Relaxed structures: Ca4Pd3Cu

In Ca4Pd3Cu, a fraction x of the Cu atoms was replaced by Ag. Every composition used one cell of 16 atoms with 2 of these sites, and the atoms and the lattice relaxed.

Ca4Pd3Cu (Pmm2), relaxed in r2SCAN (VASP):
{"group": "Pmm2", "cell": {"a": 3.991, "b": 4.34, "c": 10.838}, "sites": [["Ca", "1a", 0, 0, 0.5026], ["Ca", "1b", 0, 0.5, 0.7778], ["Ca", "1c", 0.5, 0, 0.9994], ["Ca", "1d", 0.5, 0.5, 0.2869], ["Cu", "1b", 0, 0.5, 0.0787], ["Pd", "1a", 0, 0, 0.205], ["Pd", "1c", 0.5, 0, 0.7214], ["Pd", "1d", 0.5, 0.5, 0.5634]]}

Ca4Pd3Cu (Pmm2), relaxed in PBEsol (VASP):
{"group": "Pmm2", "cell": {"a": 3.924, "b": 4.321, "c": 10.7}, "sites": [["Ca", "1a", 0, 0, 0.5023], ["Ca", "1b", 0, 0.5, 0.7781], ["Ca", "1c", 0.5, 0, 0.9992], ["Ca", "1d", 0.5, 0.5, 0.2871], ["Cu", "1b", 0, 0.5, 0.0776], ["Pd", "1a", 0, 0, 0.206], ["Pd", "1c", 0.5, 0, 0.721], ["Pd", "1d", 0.5, 0.5, 0.5639]]}

Ca8Pd6CuAg (Fmm2), relaxed in PBEsol (VASP):
{"group": "Fmm2", "cell": {"a": 7.809, "b": 8.781, "c": 21.466}, "sites": [["Ag", "4a", 0, 0, 0.9657], ["Ca", "4a", 0, 0, 0.1136], ["Ca", "4a", 0, 0, 0.6111], ["Ca", "8b", 0.25, 0.25, 0.0009], ["Ca", "8c", 0, 0.2478, 0.2483], ["Ca", "8d", 0.2487, 0, 0.8552], ["Cu", "4a", 0, 0, 0.4611], ["Pd", "8b", 0.25, 0.25, 0.1401], ["Pd", "8c", 0, 0.2411, 0.3943], ["Pd", "8d", 0.2455, 0, 0.7177]]}

Ca4Pd3Ag (Pmm2), relaxed in r2SCAN (VASP):
{"group": "Pmm2", "cell": {"a": 3.954, "b": 4.472, "c": 10.912}, "sites": [["Ag", "1b", 0, 0.5, 0.0688], ["Ca", "1a", 0, 0, 0.5046], ["Ca", "1b", 0, 0.5, 0.7721], ["Ca", "1c", 0.5, 0, 0.9969], ["Ca", "1d", 0.5, 0.5, 0.2917], ["Pd", "1a", 0, 0, 0.2175], ["Pd", "1c", 0.5, 0, 0.7189], ["Pd", "1d", 0.5, 0.5, 0.5646]]}

Ca4Pd3Ag (Pmm2), relaxed in PBEsol (VASP):
{"group": "Pmm2", "cell": {"a": 3.888, "b": 4.446, "c": 10.782}, "sites": [["Ag", "1d", 0.5, 0.5, 0.0687], ["Ca", "1a", 0, 0, 0.9968], ["Ca", "1b", 0, 0.5, 0.2918], ["Ca", "1c", 0.5, 0, 0.5043], ["Ca", "1d", 0.5, 0.5, 0.7726], ["Pd", "1a", 0, 0, 0.7186], ["Pd", "1b", 0, 0.5, 0.565], ["Pd", "1c", 0.5, 0, 0.2174]]}
